Relaxed structures: InGa7P8

In InGa7P8, one P atom in 24 (site 3 of 8) was replaced by C, S or Te. All runs used one cell of 48 atoms, in which the atoms and the lattice relaxed.

C substituting for P (site 3 of 8) in InGa7P8 (R3m), 1 in 24, relaxed in r2SCAN:
48
Lattice="5.794 -3.3447 0.0002 -5.794 -3.3447 0.0002 0 2.2316 -25.3673" pbc="T T T"
Ga -0.003 -4.459 -25.315
Ga -1.929 -1.114 -25.316
Ga 1.931 -1.11 -25.316
P -0.009 -4.463 -22.962
P -1.922 -1.118 -22.963
P 1.931 -1.102 -22.963
Ga -3.863 -2.21 -22.17
Ga 0.015 -2.236 -22.17
Ga 3.847 -2.236 -22.17
P -3.863 -2.193 -19.823
P 0.03 -2.245 -19.823
P 3.832 -2.245 -19.823
Ga -1.931 -3.342 -19.094
Ga 0 0.002 -19.094
Ga 1.931 -3.342 -18.838
P -1.931 -3.343 -16.757
C 1.931 -3.343 -16.812
P 0 0.001 -16.757
Ga 0.246 -4.315 -16.191
Ga 1.931 -1.398 -16.191
Ga -2.178 -0.971 -16.191
P 0.018 -4.449 -13.796
P -1.949 -1.105 -13.796
P 1.931 -1.135 -13.795
In -3.863 -2.238 -12.717
In -0.008 -2.224 -12.717
In 3.871 -2.224 -12.717
P -3.863 -2.237 -10.168
P -0.006 -2.227 -10.169
P 3.869 -2.227 -10.169
Ga -1.931 -3.345 -9.377
Ga 1.931 -3.345 -9.394
Ga 0 0 -9.378
P -1.931 -3.345 -7.018
P 1.931 -3.345 -7.028
P 0 -0.001 -7.018
Ga 0.002 -4.459 -6.237
Ga -1.933 -1.114 -6.238
Ga 1.931 -1.116 -6.238
P 0.001 -4.46 -3.879
P -1.933 -1.115 -3.879
P 1.931 -1.115 -3.879
Ga -3.863 -2.23 -3.09
Ga 0 -2.23 -3.095
Ga 3.863 -2.23 -3.095
P -3.863 -2.23 -0.731
P 0 -2.23 -0.739
P 3.863 -2.23 -0.739

C substituting for P (site 3 of 8) in InGa7P8 (R3m), 1 in 24, relaxed in PBEsol:
48
Lattice="5.7775 -3.3351 0.0002 -5.7775 -3.3351 0.0002 0 2.2251 -25.2914" pbc="T T T"
Ga -0.003 -4.446 -25.237
Ga -1.923 -1.111 -25.238
Ga 1.926 -1.106 -25.238
P -0.01 -4.45 -22.89
P -1.916 -1.115 -22.89
P 1.926 -1.099 -22.89
Ga -3.852 -2.204 -22.099
Ga 0.015 -2.23 -22.099
Ga 3.836 -2.23 -22.099
P -3.852 -2.185 -19.758
P 0.032 -2.24 -19.758
P 3.82 -2.24 -19.758
Ga -1.926 -3.333 -19.031
Ga 0 0.002 -19.031
Ga 1.926 -3.333 -18.778
C 1.926 -3.334 -16.76
P -1.926 -3.334 -16.695
P 0 0.001 -16.695
Ga 0.248 -4.302 -16.147
Ga 1.926 -1.396 -16.147
Ga -2.173 -0.967 -16.147
P 0.015 -4.438 -13.76
P -1.941 -1.103 -13.76
P 1.926 -1.129 -13.76
In -3.852 -2.23 -12.68
In -0.007 -2.219 -12.681
In 3.858 -2.219 -12.681
P -3.852 -2.231 -10.144
P -0.006 -2.22 -10.144
P 3.858 -2.22 -10.144
Ga -1.926 -3.335 -9.354
Ga 1.926 -3.335 -9.372
Ga 0 0 -9.354
P -1.925 -3.336 -7
P 1.926 -3.335 -7.012
P 0 0 -7
Ga 0.002 -4.446 -6.221
Ga -1.928 -1.111 -6.222
Ga 1.926 -1.113 -6.222
P 0.001 -4.447 -3.868
P -1.927 -1.112 -3.868
P 1.926 -1.112 -3.868
Ga -3.852 -2.224 -3.08
Ga 0 -2.223 -3.086
Ga 3.852 -2.223 -3.086
P -3.852 -2.224 -0.727
P 0 -2.223 -0.736
P 3.852 -2.223 -0.736

C substituting for P (site 3 of 8) in InGa7P8 (R3m), 1 in 24, relaxed in HSE06:
48
Lattice="5.8023 -3.3502 -0.0001 -5.8023 -3.3502 -0.0001 0 2.2326 -25.4354" pbc="T T T"
Ga -0.003 -4.47 -25.386
Ga -1.931 -1.119 -25.385
Ga 1.934 -1.115 -25.386
P -0.009 -4.473 -23.026
P -1.925 -1.123 -23.026
P 1.934 -1.107 -23.027
Ga -3.868 -2.217 -22.228
Ga 0.016 -2.244 -22.228
Ga 3.853 -2.243 -22.228
P 0.031 -2.253 -19.876
P 3.837 -2.253 -19.876
P -3.868 -2.198 -19.876
Ga -1.934 -3.351 -19.137
Ga 0 -0.001 -19.137
Ga 1.934 -3.351 -18.879
C 1.934 -3.351 -16.853
P -1.934 -3.351 -16.795
P 0 0 -16.795
Ga 0.249 -4.324 -16.233
Ga 1.934 -1.405 -16.233
Ga -2.183 -0.974 -16.233
P 0.018 -4.456 -13.825
P -1.952 -1.106 -13.825
P 1.934 -1.137 -13.825
In -3.868 -2.243 -12.747
In -0.008 -2.229 -12.747
In 3.876 -2.229 -12.747
P -3.868 -2.24 -10.203
P -0.006 -2.23 -10.203
P 3.874 -2.23 -10.203
Ga -1.934 -3.35 -9.406
Ga 1.934 -3.35 -9.423
Ga 0 0 -9.406
P 1.934 -3.35 -7.053
P -1.934 -3.35 -7.042
P 0 0 -7.042
Ga 0.002 -4.466 -6.258
Ga -1.936 -1.116 -6.258
Ga 1.934 -1.118 -6.258
P 0.001 -4.467 -3.894
P -1.935 -1.117 -3.894
P 1.934 -1.117 -3.894
Ga -3.868 -2.234 -3.101
Ga 0 -2.234 -3.106
Ga 3.869 -2.234 -3.106
P -3.868 -2.234 -0.737
P 0 -2.234 -0.745
P 3.868 -2.234 -0.745

S substituting for P (site 3 of 8) in InGa7P8 (R3m), 1 in 24, relaxed in r2SCAN:
48
Lattice="5.8572 -3.3814 0.0016 -5.8572 -3.3814 0.0016 0 2.2665 -25.4276" pbc="T T T"
Ga -1.952 -1.115 -25.423
Ga 0 2.266 -25.425
P -0.001 -4.497 -23.055
P -1.952 -1.115 -23.056
P 1.952 -1.114 -23.056
Ga -3.905 -2.238 -22.308
Ga 0.003 -2.244 -22.308
Ga 3.902 -2.244 -22.308
P -3.905 -2.247 -19.933
P -0.002 -2.243 -19.934
P 3.907 -2.243 -19.934
Ga 1.952 -3.371 -19.252
Ga -1.952 -3.372 -19.204
Ga 0 0.01 -19.206
P -1.95 -3.371 -16.845
S 1.952 -3.371 -16.819
P -0.002 0.011 -16.847
Ga -0.073 -4.541 -16.037
Ga -1.88 -1.16 -16.039
Ga 1.952 -1.029 -16.041
P 0.01 -4.495 -13.718
P -1.962 -1.114 -13.719
P 1.952 -1.13 -13.721
In -3.905 -2.256 -12.687
In -0.007 -2.241 -12.687
In 3.912 -2.241 -12.687
P -3.905 -2.254 -10.143
P -0.001 -2.252 -10.144
P 3.906 -2.252 -10.144
Ga -1.953 -3.379 -9.368
Ga 1.952 -3.379 -9.372
Ga 0 0.002 -9.369
P -1.952 -3.38 -7.011
P 1.952 -3.38 -7.013
P 0 0.001 -7.013
Ga 0 -4.507 -6.243
Ga -1.953 -1.126 -6.245
Ga 1.952 -1.126 -6.244
P 0 -4.508 -3.882
P -1.953 -1.127 -3.884
P 1.952 -1.127 -3.884
Ga -3.905 -2.253 -3.119
Ga 0 -2.253 -3.12
Ga 3.905 -2.253 -3.12
P -3.905 -2.255 -0.755
P 0 -2.255 -0.756
P 3.905 -2.255 -0.756
Ga 1.952 -3.381 0.004

S substituting for P (site 3 of 8) in InGa7P8 (R3m), 1 in 24, relaxed in PBEsol:
48
Lattice="5.8455 -3.3702 0.001 -5.8455 -3.3702 0.001 0 2.2544 -25.3581" pbc="T T T"
P -0.002 -4.49 -22.996
P -1.947 -1.119 -22.997
P 1.948 -1.116 -22.997
Ga -3.897 -2.236 -22.253
Ga 0.004 -2.243 -22.253
Ga 3.893 -2.243 -22.253
P -3.897 -2.246 -19.883
P -0.003 -2.242 -19.883
P 3.9 -2.242 -19.883
Ga -1.948 -3.364 -19.157
Ga 1.948 -3.364 -19.201
Ga 0 0.006 -19.158
P -1.949 -3.366 -16.802
S 1.948 -3.366 -16.773
P 0 0.004 -16.803
Ga -0.065 -4.527 -15.989
Ga -1.884 -1.157 -15.99
Ga 1.948 -1.043 -15.991
P 0.012 -4.479 -13.672
P -1.961 -1.108 -13.673
P 1.948 -1.13 -13.673
In -3.897 -2.249 -12.643
In -0.01 -2.231 -12.643
In 3.907 -2.231 -12.643
P -3.897 -2.249 -10.115
P -0.002 -2.246 -10.115
P 3.899 -2.246 -10.115
Ga -1.949 -3.369 -9.343
Ga 1.948 -3.369 -9.349
Ga 0 0.001 -9.344
P -1.948 -3.368 -6.991
P 1.948 -3.368 -6.994
P 0 0.002 -6.992
Ga 0.001 -4.49 -6.228
Ga -1.949 -1.12 -6.229
Ga 1.948 -1.12 -6.228
P 0.001 -4.494 -3.873
P -1.949 -1.124 -3.874
P 1.948 -1.124 -3.874
Ga -3.897 -2.247 -3.114
Ga 0 -2.246 -3.116
Ga 3.897 -2.246 -3.116
P -3.897 -2.248 -0.754
P 0 -2.247 -0.757
P 3.897 -2.247 -0.757
Ga -1.948 -3.369 -0.002
Ga 1.948 -3.368 -0.002
Ga 5.845 -3.369 -0.002

S substituting for P (site 3 of 8) in InGa7P8 (R3m), 1 in 24, relaxed in HSE06:
48
Lattice="5.8695 -3.3873 -0.0029 -5.8695 -3.3873 -0.0029 0 2.2365 -25.4672" pbc="T T T"
P -0.001 -4.539 -23.099
P -1.955 -1.152 -23.096
P 1.956 -1.15 -23.096
Ga -3.913 -2.277 -22.347
Ga 0.004 -2.282 -22.345
Ga 3.909 -2.282 -22.345
P -3.913 -2.281 -19.967
P -0.001 -2.278 -19.965
P 3.914 -2.278 -19.965
Ga 1.956 -3.409 -19.276
Ga -1.957 -3.406 -19.232
Ga 0.001 -0.019 -19.229
P -1.961 -3.405 -16.869
P 0.004 -0.018 -16.866
S 1.956 -3.407 -16.843
Ga -0.075 -4.575 -16.067
Ga -1.882 -1.188 -16.064
Ga 1.956 -1.069 -16.06
P 0.01 -4.522 -13.737
P 1.956 -1.151 -13.73
P -1.966 -1.135 -13.734
In -3.913 -2.277 -12.714
In -0.009 -2.265 -12.715
In 3.922 -2.265 -12.715
P -3.913 -2.262 -10.172
P -0.001 -2.26 -10.173
P 3.914 -2.26 -10.173
Ga -1.956 -3.39 -9.397
Ga 1.956 -3.391 -9.4
Ga 0 -0.003 -9.394
P -1.957 -3.389 -7.033
P 1.956 -3.389 -7.034
P 0 -0.001 -7.03
Ga 0 -4.518 -6.266
Ga -1.957 -1.131 -6.263
Ga 1.956 -1.131 -6.263
P 0 -4.517 -3.899
P -1.957 -1.13 -3.896
P 1.956 -1.13 -3.896
Ga -3.913 -2.26 -3.131
Ga 0 -2.26 -3.132
Ga 3.913 -2.26 -3.132
P -3.913 -2.259 -0.761
P 0 -2.259 -0.762
P 3.913 -2.259 -0.762
Ga -1.956 -3.388 -0.001
Ga 1.956 -3.387 -0.002
Ga -0.001 -0.001 0.002

Te substituting for P (site 3 of 8) in InGa7P8 (R3m), 1 in 24, relaxed in r2SCAN:
48
Lattice="5.8883 -3.3936 0.0033 -5.8883 -3.3936 0.0033 0 2.2872 -25.584" pbc="T T T"
P 0.009 -4.494 -23.243
P -1.972 -1.101 -23.246
P 1.963 -1.116 -23.246
Ga -3.926 -2.252 -22.508
Ga -0.014 -2.228 -22.508
Ga 3.939 -2.228 -22.508
P -3.926 -2.268 -20.127
P -0.025 -2.223 -20.128
P 3.951 -2.223 -20.128
Ga 1.963 -3.366 -19.592
Ga -1.963 -3.366 -19.358
Ga 0 0.027 -19.362
P -1.961 -3.376 -16.96
P -0.002 0.018 -16.963
Te 1.963 -3.374 -16.915
Ga -0.226 -4.636 -16.034
Ga -1.737 -1.243 -16.037
Ga 1.963 -0.846 -16.039
P -0.011 -4.52 -13.724
P -1.952 -1.126 -13.727
P 1.963 -1.105 -13.728
In -3.926 -2.242 -12.693
In 0.005 -2.25 -12.695
In 3.921 -2.25 -12.695
P -3.926 -2.259 -10.154
P 0.003 -2.265 -10.157
P 3.923 -2.265 -10.157
Ga -1.963 -3.392 -9.388
Ga 1.963 -3.392 -9.382
Ga 0 0.001 -9.391
P -1.963 -3.393 -7.029
P 1.963 -3.393 -7.025
P 0 0 -7.033
Ga -0.001 -4.523 -6.265
Ga -1.962 -1.129 -6.268
Ga 1.963 -1.129 -6.268
P -0.001 -4.525 -3.904
P -1.962 -1.131 -3.907
P 1.963 -1.132 -3.906
Ga -3.926 -2.26 -3.152
Ga 0 -2.261 -3.148
Ga 3.925 -2.261 -3.148
P -3.926 -2.261 -0.789
P 0 -2.261 -0.782
P 3.926 -2.261 -0.782
Ga -5.886 -3.389 -0.032
Ga -1.965 -3.389 -0.032
Ga 1.963 -3.393 -0.032

Te substituting for P (site 3 of 8) in InGa7P8 (R3m), 1 in 24, relaxed in PBEsol:
48
Lattice="5.8709 -3.386 0.0021 -5.8709 -3.386 0.0021 0 2.2733 -25.5001" pbc="T T T"
P 0.009 -4.495 -23.171
P -1.966 -1.109 -23.173
P 1.957 -1.126 -23.173
Ga -3.914 -2.259 -22.441
Ga -0.014 -2.235 -22.441
Ga 3.928 -2.235 -22.441
P -3.914 -2.275 -20.066
P -0.026 -2.23 -20.065
P 3.94 -2.23 -20.065
Ga 1.957 -3.372 -19.528
Ga -1.957 -3.372 -19.298
Ga 0 0.014 -19.3
P -1.956 -3.377 -16.907
Te 1.957 -3.377 -16.861
P -0.001 0.009 -16.909
Ga -0.223 -4.635 -15.979
Ga -1.734 -1.249 -15.981
Ga 1.957 -0.86 -15.982
P -0.007 -4.508 -13.672
P -1.95 -1.122 -13.674
P 1.957 -1.108 -13.675
In -3.914 -2.244 -12.646
In 0 -2.244 -12.647
In 3.914 -2.244 -12.647
P -3.914 -2.251 -10.121
P 0.004 -2.257 -10.122
P 3.91 -2.257 -10.122
Ga -1.957 -3.383 -9.359
Ga 1.957 -3.382 -9.351
Ga 0 0.003 -9.361
P -1.957 -3.382 -7.006
P 1.957 -3.383 -7.001
P 0 0.004 -7.008
Ga -1.956 -1.124 -6.251
Ga 1.957 -1.124 -6.25
Ga -0.001 -4.51 -6.248
P -0.001 -4.514 -3.892
P -1.956 -1.128 -3.895
P 1.957 -1.128 -3.894
Ga -3.914 -2.255 -3.148
Ga 0 -2.256 -3.142
Ga 3.914 -2.256 -3.142
P -3.914 -2.257 -0.789
P 0 -2.257 -0.781
P 3.914 -2.257 -0.781
Ga -5.868 -3.383 -0.039
Ga -1.96 -3.383 -0.039
Ga 1.957 -3.387 -0.039

Te substituting for P (site 3 of 8) in InGa7P8 (R3m), 1 in 24, relaxed in HSE06:
48
Lattice="5.8929 -3.4023 -0.0038 -5.8929 -3.4023 -0.0038 0 2.2394 -25.617" pbc="T T T"
P 0.009 -4.56 -23.283
P -1.973 -1.157 -23.279
P 1.964 -1.173 -23.279
Ga -3.929 -2.313 -22.536
Ga -0.014 -2.289 -22.536
Ga 3.942 -2.289 -22.536
P -3.929 -2.327 -20.153
P -0.026 -2.282 -20.153
P 3.954 -2.282 -20.153
Ga 1.964 -3.432 -19.626
Ga -1.964 -3.431 -19.391
Ga -0.001 -0.029 -19.388
P -1.965 -3.425 -16.986
P 0.001 -0.023 -16.982
Te 1.964 -3.429 -16.942
Ga -0.228 -4.69 -16.063
Ga -1.736 -1.288 -16.059
Ga 1.964 -0.902 -16.058
P -0.011 -4.558 -13.744
P -1.953 -1.156 -13.74
P 1.964 -1.139 -13.739
In -3.929 -2.281 -12.725
In 0.003 -2.287 -12.724
In 3.926 -2.287 -12.724
P -3.929 -2.266 -10.188
P 0.003 -2.271 -10.187
P 3.925 -2.271 -10.187
Ga -1.965 -3.405 -9.418
Ga 1.964 -3.405 -9.412
Ga 0 -0.003 -9.414
P -1.965 -3.404 -7.055
P 1.964 -3.405 -7.05
P 0 -0.001 -7.051
Ga -0.001 -4.539 -6.291
Ga -1.963 -1.137 -6.287
Ga 1.964 -1.137 -6.287
P -0.001 -4.536 -3.923
P -1.963 -1.134 -3.92
P 1.964 -1.135 -3.92
Ga -3.929 -2.269 -3.163
Ga 0 -2.269 -3.159
Ga 3.928 -2.269 -3.159
P -3.929 -2.268 -0.795
P 0 -2.268 -0.788
P 3.929 -2.268 -0.788
Ga -1.967 -3.402 -0.037
Ga 1.964 -3.406 -0.037
Ga 0.002 0.001 -0.033
